Relaxed structures: AgInI4

In AgInI4, one I atom in 24 (site 3 of 4) was replaced by S or Te. All runs used one cell of 36 atoms, in which the atoms and the lattice relaxed.

S substituting for I (site 3 of 4) in AgInI4 (P-3m1), 1 in 24, relaxed in PBE+D3(BJ) (VASP):
{"group": "P31m", "cell": {"a": 7.254, "c": 25.887}, "sites": [["Ag", "3c", 0, 0.6652, 0.9973], ["Ag", "3c", 0, 0.6671, 0.5018], ["I", "1a", 0, 0, 0.0632], ["I", "1a", 0, 0, 0.5669], ["I", "2b", "1/3", "2/3", 0.0624], ["I", "2b", "1/3", "2/3", 0.5668], ["I", "2b", "1/3", "2/3", 0.8211], ["I", "3c", 0, 0.3276, 0.9327], ["I", "3c", 0, 0.3331, 0.1769], ["I", "3c", 0, 0.3341, 0.4367], ["I", "3c", 0, 0.6589, 0.6816], ["I", "3c", 0, 0.6672, 0.3227], ["In", "1a", 0, 0, 0.25], ["In", "2b", "1/3", "2/3", 0.25], ["In", "3c", 0, 0.3051, 0.7544], ["S", "1a", 0, 0, 0.8071]]}

Te substituting for I (site 3 of 4) in AgInI4 (P-3m1), 1 in 24, relaxed in PBE+D3(BJ) (VASP):
{"group": "P31m", "cell": {"a": 7.31, "c": 25.782}, "sites": [["Ag", "3c", 0, 0.6665, 0.9982], ["Ag", "3c", 0, 0.6709, 0.5008], ["I", "1a", 0, 0, 0.0639], ["I", "1a", 0, 0, 0.5689], ["I", "2b", "1/3", "2/3", 0.0616], ["I", "2b", "1/3", "2/3", 0.5631], ["I", "2b", "1/3", "2/3", 0.8201], ["I", "3c", 0, 0.3287, 0.9331], ["I", "3c", 0, 0.3292, 0.4357], ["I", "3c", 0, 0.338, 0.177], ["I", "3c", 0, 0.6519, 0.6808], ["I", "3c", 0, 0.664, 0.3222], ["In", "1a", 0, 0, 0.2494], ["In", "2b", "1/3", "2/3", 0.2501], ["In", "3c", 0, 0.3126, 0.7534], ["Te", "1a", 0, 0, 0.8246]]}
